Computed properties of CsRbMgH4 (Cmcm)

This crystal was modelled from Cs2CaH4 (I4/mmm) by replacing 50% of the Cs by Rb in an ordered pattern, then replacing Ca by Mg.

Structure relaxed by PBEsol in the program VASP. Also run on that structure: the hybrid HSE06 (Quantum ESPRESSO). Relaxed separately: the machine-learned potential PET-OMat-S and r2SCAN (GPAW).

Computing times, on virtual CPUs of a shared Intel Xeon server
Method | k-points | One run
PBEsol (VASP) | 4×4×4 | not given
r2SCAN (GPAW) | 4×4×4 | 7.9 min on 8 CPUs
SCAN+rVV10 (VASP) | 4×4×4 | not given
r2SCAN0 (VASP) | 2×2×2 | not given
HSE06 (Quantum ESPRESSO) | 2×2×2 | not given
PET-OMat-S | n/a | under 1 s on 1 CPU
One run is the wall time to compute the 14-atom cell from scratch, at fixed geometry with those k-points, plus any analysis of its bands, orbitals and charges, which differs between methods.

The HSE06 k-mesh misses a band edge, which was reached by a step of 0.27 eV along the PBEsol bands.

The crystal is orthorhombic (Cmcm). Its primitive cell in POSCAR format:
CsRbMgH4
1.0
4.1866 4.1866 0
4.1807 -4.1807 0
-2.0933 -2.0933 -7.1727
H Mg Rb Cs
8 2 2 2
Direct
0.75 0.25 0
0.25 0.75 0
0.75 0.75 0
0.25 0.25 0
0.8613 0 0.7226
0.3653 0.5 0.7305
0.6387 0.5 0.2774
0.1347 0 0.2695
0.9993 0 0.9986
0.5007 0.5 0.0014
0.6389 0 0.2777
0.8611 0.5 0.7223
0.1494 0.5 0.2988
0.3506 0 0.7012

Property | PBEsol | HSE06 | PET-OMat-S | r2SCAN
Band gap (eV) | 2.90 | 4.07 | n/a | 3.52
Formation energy (eV/atom) | −0.275 | n/a | −0.241 | −0.323
Volume per atom (Å³) | 17.93 | n/a | 19.12 | 18.56
Bulk modulus (GPa) | 19 | n/a | 17 | 18
Harmonic-mean electron mass (m_e) | 0.459 | n/a | n/a | 0.528
Harmonic-mean hole mass (m_e) | 1.13 | n/a | n/a | 1.28

In PBEsol the gap is indirect; the valence edge is mainly H s. r2SCAN0 typically makes a semiconductor's gap 0.7 eV too wide. The hybrid r2SCAN0 in the program VASP disagrees on the band gap, giving 5.09 eV.

At 0 K, PBEsol finds no imaginary vibration at the zone centre.